Relaxed structures: YNi2B2

A uniaxial stress strained YNi2B2 along [001]. Positive strain is tensile. The atoms and the rest of the lattice relaxed, so that the only stress is the imposed one.

YNi2B2 (Fddd), -2% uniaxial strain along [001], relaxed in r2SCAN:
{"group": "Fddd", "origin": 2, "cell": {"a": 5.875, "b": 9.107, "c": 9.112}, "sites": [["B", "16g", 0.125, 0.125, 0.4452], ["Ni", "16f", 0.125, 0.2573, 0.625], ["Y", "8a", 0.125, 0.125, 0.125]]}

YNi2B2 (Fddd), -2% uniaxial strain along [001], relaxed in PBEsol:
{"group": "Fddd", "origin": 2, "cell": {"a": 5.84, "b": 9.049, "c": 9.077}, "sites": [["B", "16f", 0.125, 0.3053, 0.125], ["Ni", "16g", 0.125, 0.125, 0.2568], ["Y", "8b", 0.125, 0.125, 0.625]]}

YNi2B2 (Fddd), -2% uniaxial strain along [001], relaxed in HSE06:
{"group": "Fddd", "origin": 2, "cell": {"a": 5.829, "b": 8.994, "c": 9.234}, "sites": [["B", "16g", 0.125, 0.125, 0.4488], ["Ni", "16f", 0.125, 0.2588, 0.625], ["Y", "8a", 0.125, 0.125, 0.125]]}

YNi2B2 (Fddd), -1% uniaxial strain along [001], relaxed in r2SCAN:
{"group": "Fddd", "origin": 2, "cell": {"a": 5.841, "b": 9.09, "c": 9.199}, "sites": [["B", "16f", 0.125, 0.3049, 0.125], ["Ni", "16g", 0.125, 0.125, 0.2565], ["Y", "8b", 0.125, 0.125, 0.625]]}

YNi2B2 (Fddd), -1% uniaxial strain along [001], relaxed in PBEsol:
{"group": "Fddd", "origin": 2, "cell": {"a": 5.805, "b": 9.027, "c": 9.17}, "sites": [["B", "16f", 0.125, 0.3055, 0.125], ["Ni", "16g", 0.125, 0.125, 0.2559], ["Y", "8b", 0.125, 0.125, 0.625]]}

YNi2B2 (Fddd), -1% uniaxial strain along [001], relaxed in HSE06:
{"group": "Fddd", "origin": 2, "cell": {"a": 5.801, "b": 9.086, "c": 9.207}, "sites": [["B", "16g", 0.125, 0.125, 0.4485], ["Ni", "16f", 0.125, 0.2581, 0.625], ["Y", "8a", 0.125, 0.125, 0.125]]}

YNi2B2 (Fddd), +1% uniaxial strain along [001], relaxed in r2SCAN:
{"group": "Fddd", "origin": 2, "cell": {"a": 5.776, "b": 9.042, "c": 9.385}, "sites": [["B", "16f", 0.125, 0.3052, 0.125], ["Ni", "16g", 0.125, 0.125, 0.2549], ["Y", "8b", 0.125, 0.125, 0.625]]}

YNi2B2 (Fddd), +1% uniaxial strain along [001], relaxed in PBEsol:
{"group": "Fddd", "origin": 2, "cell": {"a": 5.736, "b": 8.981, "c": 9.355}, "sites": [["B", "16f", 0.125, 0.3059, 0.125], ["Ni", "16g", 0.125, 0.125, 0.2543], ["Y", "8b", 0.125, 0.125, 0.625]]}

YNi2B2 (Fddd), +1% uniaxial strain along [001], relaxed in HSE06:
{"group": "Fddd", "origin": 2, "cell": {"a": 5.744, "b": 9.154, "c": 9.27}, "sites": [["B", "16f", 0.125, 0.302, 0.125], ["Ni", "16g", 0.125, 0.125, 0.2565], ["Y", "8b", 0.125, 0.125, 0.625]]}

YNi2B2 (Fddd), +2% uniaxial strain along [001], relaxed in r2SCAN:
{"group": "Fddd", "origin": 2, "cell": {"a": 5.744, "b": 9.017, "c": 9.478}, "sites": [["B", "16f", 0.125, 0.3054, 0.125], ["Ni", "16g", 0.125, 0.125, 0.2542], ["Y", "8b", 0.125, 0.125, 0.625]]}

YNi2B2 (Fddd), +2% uniaxial strain along [001], relaxed in PBEsol:
{"group": "Fddd", "origin": 2, "cell": {"a": 5.702, "b": 8.958, "c": 9.448}, "sites": [["B", "16f", 0.125, 0.306, 0.125], ["Ni", "16g", 0.125, 0.125, 0.2535], ["Y", "8b", 0.125, 0.125, 0.625]]}

YNi2B2 (Fddd), +2% uniaxial strain along [001], relaxed in HSE06:
{"group": "Fddd", "origin": 2, "cell": {"a": 5.716, "b": 9.127, "c": 9.361}, "sites": [["B", "16f", 0.125, 0.3023, 0.125], ["Ni", "16g", 0.125, 0.125, 0.2558], ["Y", "8b", 0.125, 0.125, 0.625]]}

YNi2B2 (Fddd), +2% uniaxial strain along [001], other dimensions held, relaxed in r2SCAN:
{"group": "Fddd", "origin": 2, "cell": {"a": 5.808, "b": 9.067, "c": 9.478}, "sites": [["B", "16f", 0.125, 0.3052, 0.125], ["Ni", "16g", 0.125, 0.125, 0.2548], ["Y", "8b", 0.125, 0.125, 0.625]]}

YNi2B2 (Fddd), +2% uniaxial strain along [001], other dimensions held, relaxed in PBEsol:
{"group": "Fddd", "origin": 2, "cell": {"a": 5.771, "b": 9.004, "c": 9.448}, "sites": [["B", "16f", 0.125, 0.3058, 0.125], ["Ni", "16g", 0.125, 0.125, 0.2542], ["Y", "8b", 0.125, 0.125, 0.625]]}

YNi2B2 (Fddd), +2% uniaxial strain along [001], other dimensions held, relaxed in HSE06:
{"group": "Fddd", "origin": 2, "cell": {"a": 5.771, "b": 9.183, "c": 9.361}, "sites": [["B", "16f", 0.125, 0.3019, 0.125], ["Ni", "16g", 0.125, 0.125, 0.2564], ["Y", "8b", 0.125, 0.125, 0.625]]}
